Crystal record: HfP2 (P6/mmm)

HfP2 was derived from HfB2 (P6/mmm) by replacing B by P.

We optimised the atoms and lattice with plane-wave r2SCAN in VASP, keeping the symmetry. For comparison we relaxed it with PBEsol (VASP), the machine-learned potential MACE-MPA-0 and PBE (Quantum ESPRESSO).

Computing times, on virtual CPUs of a shared server
Method | k-points | One run
r2SCAN (VASP) | 11×11×9 | not given
r2SCAN (GPAW) | 11×11×9 | 1.9 min on 2 CPUs
PBEsol (VASP) | 11×11×9 | not given
PBE (Quantum ESPRESSO) | 11×11×9 | not given
MS2 (GPAW) | 11×11×9 | 2.2 min on 2 CPUs
MACE-MPA-0 | n/a | under 1 s on 1 CPU
One run is the wall time to compute the 3-atom cell from scratch, at fixed geometry with those k-points, plus any analysis of its bands, orbitals and charges, which differs between methods.

The cell's proportions changed by 39% as it relaxed. A machine-learned potential finds that this structure, once disturbed, distorts and gains at least 700 meV per atom. The density of states is a broadened average over interpolated bands, and can be 20% or more from the value at the Fermi level itself. The formation energy's elemental references include orthorhombic P. The Fermi velocity is from interpolated bands, which at times puts it 10 to 20% too low.

The crystal is hexagonal (P6/mmm). Its primitive cell in extended XYZ format, in Å:
3
Lattice="4.0829 0 0 -2.0414 3.5359 0 0 0 3.3034" pbc="T T T"
P 0 2.357 1.652
P 2.041 1.179 1.652
Hf 0 0 0

Property | r2SCAN | PBEsol | MACE-MPA-0 | PBE
Formation energy (eV/atom) | −0.167 | −0.306 | −0.234 | n/a
Volume per atom (Å³) | 15.90 | 15.60 | 16.66 | 16.24
Density of states at E_F (states/eV per atom) | 0.57 | 0.64 | n/a | 0.64
Highest phonon at Γ (cm⁻¹) | n/a | 297 | 273 | n/a
Mean Fermi velocity (10⁵ m/s) | 7.9 | 7.2 | n/a | 7.3

It has no band gap in r2SCAN, and the states at the Fermi level are mainly Hf d and P p.

A sample of this composition has been made, with a cell that fits Pnma (Sims et al., 2020).

At 0 K, PBEsol finds it unstable against strain.